Relaxed structures: ScZrS

One point defect at a time was put into ScZrS: Sc-on-S antisite; Sc-on-Zr antisite. The perfect cell has 24 atoms. Its lattice was held, and the atoms relaxed.

ScZrS (P4/nmm), relaxed in r2SCAN:
{"group": "P4/nmm", "origin": 2, "cell": {"a": 3.63, "c": 9.22}, "sites": [["S", "2c", 0.25, 0.25, 0.8716], ["Sc", "2c", 0.25, 0.25, 0.154], ["Zr", "2c", 0.25, 0.25, 0.5899]]}

ScZrS (P4/nmm), relaxed in PBEsol:
{"group": "P4/nmm", "origin": 2, "cell": {"a": 3.586, "c": 9.115}, "sites": [["S", "2c", 0.25, 0.25, 0.8715], ["Sc", "2c", 0.25, 0.25, 0.1512], ["Zr", "2c", 0.25, 0.25, 0.5906]]}

ScZrS (P4/nmm), relaxed in r2SCAN+SOC:
{"group": "P4/nmm", "origin": 2, "cell": {"a": 3.634, "c": 9.183}, "sites": [["S", "2c", 0.25, 0.25, 0.8721], ["Sc", "2c", 0.25, 0.25, 0.1555], ["Zr", "2c", 0.25, 0.25, 0.5897]]}

A neutral Sc-on-S antisite in ScZrS (P4/nmm), 24-atom cell, relaxed in r2SCAN:
{"group": "I4mm", "cell": {"a": 7.261, "c": 18.44}, "sites": [["S", "2a", 0, 0, 0.9298], ["S", "4b", 0, 0.5, 0.4294], ["S", "8c", 0.235, 0.235, 0.5583], ["Sc", "2a", 0, 0, 0.0671], ["Sc", "2a", 0, 0, 0.4901], ["Sc", "2a", 0, 0, 0.6301], ["Sc", "4b", 0, 0.5, 0.0835], ["Sc", "8c", 0.2415, 0.2415, 0.9078], ["Zr", "2a", 0, 0, 0.3219], ["Zr", "2a", 0, 0, 0.7893], ["Zr", "4b", 0, 0.5, 0.2854], ["Zr", "8c", 0.2149, 0.2149, 0.2027]]}

A neutral Sc-on-S antisite in ScZrS (P4/nmm), 24-atom cell, relaxed in PBEsol:
{"group": "I4mm", "cell": {"a": 7.172, "c": 18.229}, "sites": [["S", "2a", 0, 0, 0.9288], ["S", "4b", 0, 0.5, 0.4284], ["S", "8c", 0.2355, 0.2355, 0.5592], ["Sc", "2a", 0, 0, 0.0646], ["Sc", "2a", 0, 0, 0.4922], ["Sc", "2a", 0, 0, 0.6313], ["Sc", "4b", 0, 0.5, 0.0746], ["Sc", "8c", 0.2419, 0.2419, 0.9115], ["Zr", "2a", 0, 0, 0.3216], ["Zr", "2a", 0, 0, 0.7893], ["Zr", "4b", 0, 0.5, 0.2862], ["Zr", "8c", 0.2153, 0.2153, 0.2026]]}

A neutral Sc-on-S antisite in ScZrS (P4/nmm), 24-atom cell, relaxed in r2SCAN+SOC:
{"group": "I4mm", "cell": {"a": 7.268, "c": 18.366}, "sites": [["S", "2a", 0, 0, 0.9298], ["S", "4b", 0, 0.5, 0.4295], ["S", "8c", 0.2351, 0.2351, 0.5584], ["Sc", "2a", 0, 0, 0.0671], ["Sc", "2a", 0, 0, 0.4901], ["Sc", "2a", 0, 0, 0.6301], ["Sc", "4b", 0, 0.5, 0.0827], ["Sc", "8c", 0.2416, 0.2416, 0.908], ["Zr", "2a", 0, 0, 0.3221], ["Zr", "2a", 0, 0, 0.789], ["Zr", "4b", 0, 0.5, 0.2853], ["Zr", "8c", 0.2149, 0.2149, 0.2029]]}

A neutral Sc-on-Zr antisite in ScZrS (P4/nmm), 24-atom cell, relaxed in r2SCAN:
{"group": "I4mm", "cell": {"a": 7.261, "c": 18.44}, "sites": [["S", "2a", 0, 0, 0.4408], ["S", "2a", 0, 0, 0.9311], ["S", "4b", 0, 0.5, 0.4356], ["S", "8c", 0.2495, 0.2495, 0.564], ["Sc", "2a", 0, 0, 0.071], ["Sc", "2a", 0, 0, 0.3038], ["Sc", "2a", 0, 0, 0.5839], ["Sc", "4b", 0, 0.5, 0.0781], ["Sc", "8c", 0.2494, 0.2494, 0.9228], ["Zr", "2a", 0, 0, 0.7892], ["Zr", "4b", 0, 0.5, 0.2941], ["Zr", "8c", 0.2365, 0.2365, 0.2044]]}

A neutral Sc-on-Zr antisite in ScZrS (P4/nmm), 24-atom cell, relaxed in PBEsol:
{"group": "I4mm", "cell": {"a": 7.172, "c": 18.229}, "sites": [["S", "2a", 0, 0, 0.4406], ["S", "2a", 0, 0, 0.9311], ["S", "4b", 0, 0.5, 0.4352], ["S", "8c", 0.2496, 0.2496, 0.5644], ["Sc", "2a", 0, 0, 0.0696], ["Sc", "2a", 0, 0, 0.3034], ["Sc", "2a", 0, 0, 0.5812], ["Sc", "4b", 0, 0.5, 0.0753], ["Sc", "8c", 0.2495, 0.2495, 0.9249], ["Zr", "2a", 0, 0, 0.7901], ["Zr", "4b", 0, 0.5, 0.2948], ["Zr", "8c", 0.2383, 0.2383, 0.2041]]}

A neutral Sc-on-Zr antisite in ScZrS (P4/nmm), 24-atom cell, relaxed in r2SCAN+SOC:
{"group": "I4mm", "cell": {"a": 7.268, "c": 18.366}, "sites": [["S", "2a", 0, 0, 0.441], ["S", "2a", 0, 0, 0.9312], ["S", "4b", 0, 0.5, 0.4357], ["S", "8c", 0.2494, 0.2494, 0.5639], ["Sc", "2a", 0, 0, 0.0713], ["Sc", "2a", 0, 0, 0.3038], ["Sc", "2a", 0, 0, 0.5842], ["Sc", "4b", 0, 0.5, 0.0784], ["Sc", "8c", 0.2495, 0.2495, 0.9223], ["Zr", "2a", 0, 0, 0.7892], ["Zr", "4b", 0, 0.5, 0.294], ["Zr", "8c", 0.2364, 0.2364, 0.2046]]}
